Relaxed structures: LaRu

Films of LaRu with (11-20) faces were cut to different thicknesses. Each has the bulk's composition, and bare surfaces. The in-plane lattice was held at the bulk's, and all atoms relaxed.

LaRu (P63/mmc), relaxed in PBEsol:
{"group": "P6_3/mmc", "cell": {"a": 4.852, "c": 4.826}, "sites": [["La", "2c", "1/3", "2/3", 0.25], ["Ru", "2a", 0, 0, 0]]}

The (11-20) surface of LaRu (P63/mmc), 4.9 Å film, relaxed in r2SCAN:
8
Lattice="8.5451 0 0 0 4.8433 0 0 0 15.4258" pbc="T T F"
La 2.402 1.211 6.175
La 6.143 3.633 6.175
Ru 0 0 7.437
Ru 0 2.422 7.437
Ru 4.273 0 7.989
Ru 4.273 2.422 7.989
La 6.675 1.211 9.251
La 1.87 3.633 9.251

The (11-20) surface of LaRu (P63/mmc), 4.9 Å film, relaxed in PBEsol:
8
Lattice="8.4034 0 0 0 4.8265 0 0 0 15.4258" pbc="T T F"
La 2.397 1.207 6.214
La 6.006 3.62 6.214
Ru 0 0 7.356
Ru 0 2.413 7.356
Ru 4.202 0 8.07
Ru 4.202 2.413 8.07
La 6.599 1.207 9.212
La 1.805 3.62 9.212

The (11-20) surface of LaRu (P63/mmc), 7.3 Å film, relaxed in r2SCAN:
12
Lattice="8.5451 0 0 0 4.8433 0 0 0 17.8516" pbc="T T F"
Ru 4.273 0 6.529
La 1.721 1.211 6.539
Ru 4.273 2.422 6.529
La 6.824 3.633 6.539
Ru 0 0 8.926
La 5.648 1.211 8.926
Ru 0 2.422 8.926
La 2.897 3.633 8.926
Ru 4.273 0 11.322
La 1.721 1.211 11.312
Ru 4.273 2.422 11.322
La 6.824 3.633 11.312

The (11-20) surface of LaRu (P63/mmc), 7.3 Å film, relaxed in PBEsol:
12
Lattice="8.4034 0 0 0 4.8265 0 0 0 17.8516" pbc="T T F"
Ru 4.202 0 6.564
La 1.667 1.207 6.593
Ru 4.202 2.413 6.564
La 6.736 3.62 6.593
Ru 0 0 8.926
La 5.549 1.207 8.926
Ru 0 2.413 8.926
La 2.854 3.62 8.926
Ru 4.202 0 11.287
La 1.667 1.207 11.259
Ru 4.202 2.413 11.287
La 6.736 3.62 11.259

The (11-20) surface of LaRu (P63/mmc), 9.7 Å film, relaxed in r2SCAN:
16
Lattice="8.5451 0 0 0 4.8433 0 0 0 20.2774" pbc="T T F"
La 1.715 1.211 6.442
La 6.83 3.633 6.442
Ru 4.273 0 6.765
Ru 4.273 2.422 6.765
Ru 0 0 8.601
Ru 0 2.422 8.601
La 5.664 1.211 9.072
La 2.881 3.633 9.072
La 1.392 1.211 11.206
La 7.153 3.633 11.206
Ru 4.273 0 11.676
Ru 4.273 2.422 11.676
Ru 0 0 13.512
Ru 0 2.422 13.512
La 5.987 1.211 13.836
La 2.558 3.633 13.836

The (11-20) surface of LaRu (P63/mmc), 9.7 Å film, relaxed in PBEsol:
16
Lattice="8.4034 0 0 0 4.8265 0 0 0 20.2774" pbc="T T F"
La 1.675 1.207 6.507
La 6.729 3.62 6.507
Ru 4.202 0 6.819
Ru 4.202 2.413 6.819
Ru 0 0 8.631
Ru 0 2.413 8.631
La 5.57 1.207 9.105
La 2.833 3.62 9.105
La 1.368 1.207 11.172
La 7.035 3.62 11.172
Ru 4.202 0 11.647
Ru 4.202 2.413 11.647
Ru 0 0 13.459
Ru 0 2.413 13.459
La 5.876 1.207 13.77
La 2.527 3.62 13.77
